Relaxed structures: BaBiLiSSe2

In BaBiLiSSe2, a fraction x of the Li atoms was replaced by Ag. Every composition used one cell of 12 atoms with 2 of these sites, and the atoms and the lattice relaxed.

BaBiLiSSe2 (Cmcm), relaxed in PBEsol (VASP):
{"group": "Cmcm", "cell": {"a": 4.232, "b": 13.724, "c": 10.501}, "sites": [["Ba", "4c", 0, 0.2616, 0.75], ["Bi", "4a", 0, 0, 0], ["Li", "4c", 0, 0.4718, 0.25], ["S", "4c", 0, 0.0677, 0.25], ["Se", "8f", 0, 0.3576, 0.0565]]}

Ba2Bi2LiAgS2Se4 (Amm2), relaxed in PBEsol (VASP):
{"group": "Amm2", "cell": {"a": 10.546, "b": 4.244, "c": 13.7}, "sites": [["Ag", "2b", 0.5, 0, 0.5301], ["Ba", "2a", 0, 0, 0.7393], ["Ba", "2b", 0.5, 0, 0.2586], ["Bi", "4c", 0.25, 0, 0.9993], ["Li", "2a", 0, 0, 0.4726], ["S", "2a", 0, 0, 0.0666], ["S", "2b", 0.5, 0, 0.9242], ["Se", "4c", 0.1926, 0, 0.3584], ["Se", "4c", 0.2992, 0, 0.6466]]}

BaBiAgSSe2 (Cmcm), relaxed in PBEsol (VASP):
{"group": "Cmcm", "cell": {"a": 4.255, "b": 13.678, "c": 10.597}, "sites": [["Ag", "4c", 0, 0.4702, 0.25], ["Ba", "4c", 0, 0.2578, 0.75], ["Bi", "4a", 0, 0, 0], ["S", "4c", 0, 0.0748, 0.25], ["Se", "8f", 0, 0.354, 0.0499]]}
